Crystal record: YScTa2O8 (Cm)

YScTa2O8 was built from LaScTa2O8 (Cm; itself made from LaTaO4 by substitution) by replacing La by Y.

PBEsol: plane-wave DFT, gave the structure
HSE06: hybrid DFT, at the PBEsol geometry
SevenNet-0: machine-learned potential, relaxed for itself

Computing times, on virtual CPUs of a shared Intel Xeon (Granite Rapids) server
Method | k-points | One run
PBEsol | 7×7×5 | 2.6 min on 2 CPUs
r2SCAN | 7×7×5 | 4.1 min on 1 CPU
HSE06 | 4×4×3 | 2 min on 6 CPUs
SevenNet-0 | n/a | under 1 s on 1 CPU
One run is the wall time to compute the 12-atom cell from scratch, at fixed geometry with those k-points, plus any analysis of its bands, orbitals and charges, which differs between methods.

A machine-learned potential finds that this structure, once disturbed, distorts and gains at least 66 meV per atom. In PBEsol, the valence edge lies off the points of symmetry and was only roughly located, which at times puts the hole mass 10% or more off.

Property | PBEsol | HSE06 | SevenNet-0
Band gap (eV) | 3.69 | 5.27 | n/a
Formation energy (eV/atom) | −3.193 | n/a | −3.179
Volume per atom (Å³) | 12.90 | n/a | 13.41
Harmonic-mean hole mass (m_e) | 2.70 | n/a | n/a

In PBEsol the gap is indirect; the valence edge is mainly O p; the conduction edge is mainly Ta d.

At 0 K, SevenNet-0 finds almost no stiffness against one strain.

{"space_group": "Cm (No. 8)", "abc_angstrom": [15.335, 3.797, 5.322], "angles": [90, 92.23, 90], "sites": [["O", "2a", 0.1028, 0, 0.2218], ["O", "2a", 0.8946, 0, 0.6938], ["O", "2a", 0.5201, 0, 0.954], ["O", "2a", 0.4844, 0, 0.4603], ["O", "2a", 0.2959, 0, 0.5395], ["O", "2a", 0.7052, 0, 0.0824], ["O", "2a", 0.3348, 0, 0.0478], ["O", "2a", 0.6722, 0, 0.5733], ["Sc", "2a", 0.7923, 0, 0.3757], ["Y", "2a", 0.2, 0, 0.8566], ["Ta", "2a", 0.4125, 0, 0.7757], ["Ta", "2a", 0.5852, 0, 0.286]]}